Relaxed structures: Pd9CuBi2

One point defect at a time was put into Pd9CuBi2: Bi vacancy; Cu-on-Bi antisite; He interstitial. The perfect cell has 24 atoms. Its lattice was held, and the atoms relaxed.

Pd9CuBi2 (P4/mmm), relaxed in r2SCAN:
{"group": "P4/mmm", "cell": {"a": 4.036, "c": 11.928}, "sites": [["Bi", "2h", 0.5, 0.5, 0.3181], ["Cu", "1c", 0.5, 0.5, 0], ["Pd", "1a", 0, 0, 0], ["Pd", "2e", 0, 0.5, 0.5], ["Pd", "2g", 0, 0, 0.3311], ["Pd", "4i", 0, 0.5, 0.152]]}

A neutral Bi vacancy in Pd9CuBi2 (P4/mmm), 24-atom cell, relaxed in r2SCAN:
{"group": "I4mm", "cell": {"a": 5.707, "c": 23.856}, "sites": [["Bi", "2a", 0, 0, 0.3373], ["Bi", "2a", 0, 0, 0.66], ["Bi", "2a", 0, 0, 0.8365], ["Cu", "2a", 0, 0, 0.0021], ["Cu", "2a", 0, 0, 0.5036], ["Pd", "4b", 0, 0.5, 0.002], ["Pd", "4b", 0, 0.5, 0.1638], ["Pd", "4b", 0, 0.5, 0.334], ["Pd", "8c", 0.2455, 0.2455, 0.079], ["Pd", "8c", 0.247, 0.247, 0.2468], ["Pd", "8c", 0.2499, 0.2499, 0.9246]]}

A neutral Bi vacancy in Pd9CuBi2 (P4/mmm), 24-atom cell, relaxed in PBEsol:
{"group": "I4mm", "cell": {"a": 5.656, "c": 23.701}, "sites": [["Bi", "2a", 0, 0, 0.3375], ["Bi", "2a", 0, 0, 0.6601], ["Bi", "2a", 0, 0, 0.8359], ["Cu", "2a", 0, 0, 0.0022], ["Cu", "2a", 0, 0, 0.5035], ["Pd", "4b", 0, 0.5, 0.0021], ["Pd", "4b", 0, 0.5, 0.1638], ["Pd", "4b", 0, 0.5, 0.3339], ["Pd", "8c", 0.2453, 0.2453, 0.0792], ["Pd", "8c", 0.2466, 0.2466, 0.2466], ["Pd", "8c", 0.2497, 0.2497, 0.9246]]}

A neutral Cu-on-Bi antisite in Pd9CuBi2 (P4/mmm), 24-atom cell, relaxed in r2SCAN:
{"group": "I4mm", "cell": {"a": 5.707, "c": 23.856}, "sites": [["Bi", "2a", 0, 0, 0.3387], ["Bi", "2a", 0, 0, 0.6599], ["Bi", "2a", 0, 0, 0.8366], ["Cu", "2a", 0, 0, 0.002], ["Cu", "2a", 0, 0, 0.1613], ["Cu", "2a", 0, 0, 0.5035], ["Pd", "4b", 0, 0.5, 0.0019], ["Pd", "4b", 0, 0.5, 0.1634], ["Pd", "4b", 0, 0.5, 0.3337], ["Pd", "8c", 0.2445, 0.2445, 0.0793], ["Pd", "8c", 0.2451, 0.2451, 0.2461], ["Pd", "8c", 0.2495, 0.2495, 0.9246]]}

A neutral Cu-on-Bi antisite in Pd9CuBi2 (P4/mmm), 24-atom cell, relaxed in PBEsol:
{"group": "I4mm", "cell": {"a": 5.656, "c": 23.701}, "sites": [["Bi", "2a", 0, 0, 0.3387], ["Bi", "2a", 0, 0, 0.6602], ["Bi", "2a", 0, 0, 0.8358], ["Cu", "2a", 0, 0, 0.0019], ["Cu", "2a", 0, 0, 0.1615], ["Cu", "2a", 0, 0, 0.5034], ["Pd", "4b", 0, 0.5, 0.0019], ["Pd", "4b", 0, 0.5, 0.1634], ["Pd", "4b", 0, 0.5, 0.3338], ["Pd", "8c", 0.2444, 0.2444, 0.0794], ["Pd", "8c", 0.2448, 0.2448, 0.2461], ["Pd", "8c", 0.2493, 0.2493, 0.9246]]}

A neutral He interstitial in Pd9CuBi2 (P4/mmm), 24-atom cell, relaxed in r2SCAN:
{"group": "Fmm2", "cell": {"a": 8.071, "b": 23.856, "c": 8.071}, "sites": [["Bi", "8c", 0, 0.1585, 0.4964], ["Bi", "8c", 0, 0.1647, 0.9987], ["Cu", "4a", 0, 0, 0.4259], ["Cu", "4a", 0, 0, 0.9974], ["He", "4a", 0, 0, 0.639], ["Pd", "8b", 0.25, 0.25, 0.497], ["Pd", "8c", 0, 0.0807, 0.2258], ["Pd", "8c", 0, 0.0835, 0.7688], ["Pd", "8c", 0, 0.2491, 0.7475], ["Pd", "8d", 0.2493, 0, 0.2455], ["Pd", "16e", 0.2407, 0.0768, 0.4975], ["Pd", "16e", 0.2482, 0.1662, 0.2471]]}

A neutral He interstitial in Pd9CuBi2 (P4/mmm), 24-atom cell, relaxed in PBEsol:
{"group": "Fmm2", "cell": {"a": 7.999, "b": 23.701, "c": 7.999}, "sites": [["Bi", "8c", 0, 0.1591, 0.4961], ["Bi", "8c", 0, 0.1644, 0.9985], ["Cu", "4a", 0, 0, 0.4319], ["Cu", "4a", 0, 0, 0.9961], ["He", "4a", 0, 0, 0.6425], ["Pd", "8b", 0.25, 0.25, 0.4966], ["Pd", "8c", 0, 0.0804, 0.2275], ["Pd", "8c", 0, 0.0835, 0.766], ["Pd", "8c", 0, 0.2491, 0.7471], ["Pd", "8d", 0.2489, 0, 0.2451], ["Pd", "16e", 0.2418, 0.0768, 0.4971], ["Pd", "16e", 0.2479, 0.1662, 0.2468]]}
